NiInGe (F-43m)

This crystal was modelled from NiAlGe (F-43m) by replacing Al by In.

Our DFT code relaxed the cell in r2SCAN, with our DFT code's soft PAW datasets, plane waves to 500 eV, Gaussian smearing of 0.1 eV. A copy was also relaxed with PBEsol (our DFT code).

Computing times, on virtual CPUs of a shared AMD EPYC server
Method | k-points | One run
r2SCAN (our DFT code) | 11×11×11 | 25 s on 1 CPU
PBEsol (our DFT code) | 11×11×11 | 19 s on 1 CPU
LAK (VASP) | 11×11×11 | not given
HSE06 (our DFT code) | 9×9×9 | 30 s on 4 CPUs
HISS (our DFT code) | 9×9×9 | 27 s on 4 CPUs
RPA@r2SCAN (VASP) | n/a | not given
PBEsol+DMFT (w2dynamics) | 18×18×18 | not given
One run is the wall time to compute the 3-atom cell from scratch, at fixed geometry with those k-points, plus any analysis of its bands, orbitals and charges, which differs between methods. The RPA's time for a cell covers about twenty starts of its program, on the primitive cell and several k-meshes, which count as one run. DMFT's k-points and times are for primitive cells, which can have fewer atoms, and one run covers its bands and all the iterations of its loop.

The properties listed below are for a state with no moment on Ni. The plasma energy is the unscreened one, from the bands' slopes on the Fermi surface, which was sampled on a fine grid of its own, and not on the k-mesh. It is not the plasmon's energy, which is shifted by transitions between bands. Among metals that have been measured, Drude fits to optical data mostly come within 10% of such values for simple and noble metals. They are up to about 40% lower for transition metals and their compounds, and lower still for strongly correlated ones. The resistivity is only the part that phonons cause in a perfect, ordered crystal, by the Boltzmann equation with harmonic phonons and no thermal expansion. In tests, half of 74 compounds measured 1.1 to 2 times r2SCAN's value, or 1.2 to 2.1 times PBEsol's, in part from their defects. A quarter measured more, carbides often several times as much, and a few about a third less than was computed.

{"space_group": "F-43m (No. 216)", "abc_angstrom": [5.929, 5.929, 5.929], "angles": [90, 90, 90], "sites": [["In", "4c", 0.25, 0.25, 0.25], ["Ni", "4a", 0, 0, 0], ["Ge", "4d", 0.25, 0.25, 0.75]]}

At 0 K, r2SCAN finds no imaginary vibration in a supercell of 192 atoms. The RPA's numerical error is about 5 meV per atom in a crystal with a clear gap and 15 in one without, or at times three times that, so it doesn't resolve smaller differences. Its formation energies count from magnetic elements whose own energies can be 0.1 to 0.2 eV per atom off. In RPA@r2SCAN (VASP), at the r2SCAN geometry, this crystal's formation energy from the elements is −0.092 eV/atom.

Property | r2SCAN | PBEsol
Formation energy (eV/atom) | −0.131 | −0.164
Volume per atom (Å³) | 17.37 | 17.18
Resistivity from phonons at 300 K (mean over directions), in μΩ cm | 10.7 | 9.2
Drude plasma energy (mean over directions), in eV | 6.76 | 6.73

It has no band gap in r2SCAN, and the states at the Fermi level are mainly Ge p and Ni d. It has none in HSE06 or HISS either. Dynamical mean-field theory (PBEsol+DMFT in w2dynamics; U = 8.5 eV and J = 0.93 eV on Ni d) describes the paramagnet at 600 K. Such results depend on U and J. The paramagnet is a Fermi liquid. It has a mass enhancement of 1.1 and no large unscreened d moment.